Relaxed structures: Hf3ZrO8

One point defect at a time was put into Hf3ZrO8: O vacancy (site 2 of 6); Hf vacancy (site 1 of 2); Zr interstitial. The perfect cell has 24 atoms. Its lattice was held, and the atoms relaxed.

A neutral O vacancy (site 2 of 6) in Hf3ZrO8 (Pmm2), 24-atom cell, relaxed in PBE (Quantum ESPRESSO):
23
Lattice="-3.6095 0 -5.2479 3.6095 0 -5.2479 0 -7.2174 0" pbc="T T T"
Zr -0.006 -3.609 -10.464
O -0.017 -5.417 -9.472
O -0.017 -1.8 -9.472
Hf -1.805 -5.443 -7.866
Hf -1.805 -1.775 -7.866
O 0.019 -5.512 -6.846
O 0.019 -1.705 -6.846
O -1.805 -3.609 -6.288
O 1.805 -3.609 -6.284
O -1.805 0 -6.265
Hf 0.07 0 -5.301
Hf 3.539 0 -5.301
Zr 0.006 -3.609 -5.216
O 0.017 -5.417 -4.224
O 0.017 -1.8 -4.224
O -1.805 -3.609 -3.662
O 1.805 0 -3.717
O 1.805 -3.609 -3.613
O -1.805 0 -3.547
Hf -1.805 -5.417 -2.63
Hf -1.805 -1.8 -2.63
O -0.019 -5.512 -1.598
O -0.019 -1.705 -1.598

A neutral Hf vacancy (site 1 of 2) in Hf3ZrO8 (Pmm2), 24-atom cell, spin-polarized, relaxed in PBE (Quantum ESPRESSO) (doubtful):
23
Lattice="-3.6095 0 -5.2479 3.6095 0 -5.2479 0 -7.2174 0" pbc="T T T"
O 0.123 -1.784 -9.463
O -0.204 -5.347 -9.448
Hf -1.805 -1.773 -7.837
Hf 1.805 -1.813 -7.804
O -0.04 -1.849 -6.844
O -0.175 -5.583 -6.693
O -1.805 -3.664 -6.412
O 1.805 -3.525 -6.341
O 1.805 -0.216 -6.218
O -1.805 -0.123 -6.156
Zr 0.013 -3.599 -5.299
Hf 0.045 -7.135 -5.184
Hf 3.564 -7.135 -5.184
O 0.204 -5.347 -4.2
O -0.123 -1.784 -4.215
O -1.805 -3.528 -3.846
O 1.805 -3.448 -3.754
O -1.805 -0.003 -3.703
O 1.805 -0.017 -3.621
Hf 1.805 -5.265 -2.764
O 0.04 -1.849 -1.596
O 0.175 -5.583 -1.445
Zr -0.013 -3.599 -0.051

A neutral Zr interstitial in Hf3ZrO8 (Pmm2), 24-atom cell, relaxed in PBE (Quantum ESPRESSO):
25
Lattice="-3.6095 0 -5.2479 3.6095 0 -5.2479 0 -7.2174 0" pbc="T T T"
Hf 0 0 -10.375
O 0 -5.349 -9.36
O 0 -1.869 -9.36
Zr 0 -3.609 -7.869
O 0 -5.549 -6.772
O 0 -1.668 -6.772
O -1.729 -3.609 -6.394
O 1.729 -3.609 -6.394
O -1.875 0 -6.381
O 1.875 0 -6.381
Hf 0 0 -5.403
Zr 0 -3.609 -5.04
O 0 -5.533 -4.097
O 0 -1.684 -4.097
O -1.887 0 -3.806
O 1.887 0 -3.806
O -1.67 -3.609 -3.685
O 1.67 -3.609 -3.685
Hf -1.697 -5.534 -2.627
Hf 1.697 -5.534 -2.627
Hf -1.697 -1.683 -2.627
Hf 1.697 -1.683 -2.627
O 0 -5.409 -1.464
O 0 -1.808 -1.464
Zr 0 -3.609 -0.196
